Relaxed structures: HfS2

Biaxial strain was applied to HfS2 in the (0001) plane. Positive strain is tensile. The atoms and the rest of the lattice relaxed, so that the only stress is the imposed one.

HfS2 (P-3m1), +2.4% biaxial strain in the (0001) plane, relaxed in PBE+D3(BJ) (VASP):
{"group": "P-3m1", "cell": {"a": 3.685, "c": 5.699}, "sites": [["Hf", "1a", 0, 0, 0], ["S", "2d", "1/3", "2/3", 0.2481]]}

HfS2 (P-3m1), +2.4% biaxial strain in the (0001) plane, other dimensions held, relaxed in PBE+D3(BJ) (VASP):
{"group": "P-3m1", "cell": {"a": 3.685, "c": 5.755}, "sites": [["Hf", "1a", 0, 0, 0], ["S", "2d", "1/3", "2/3", 0.246]]}
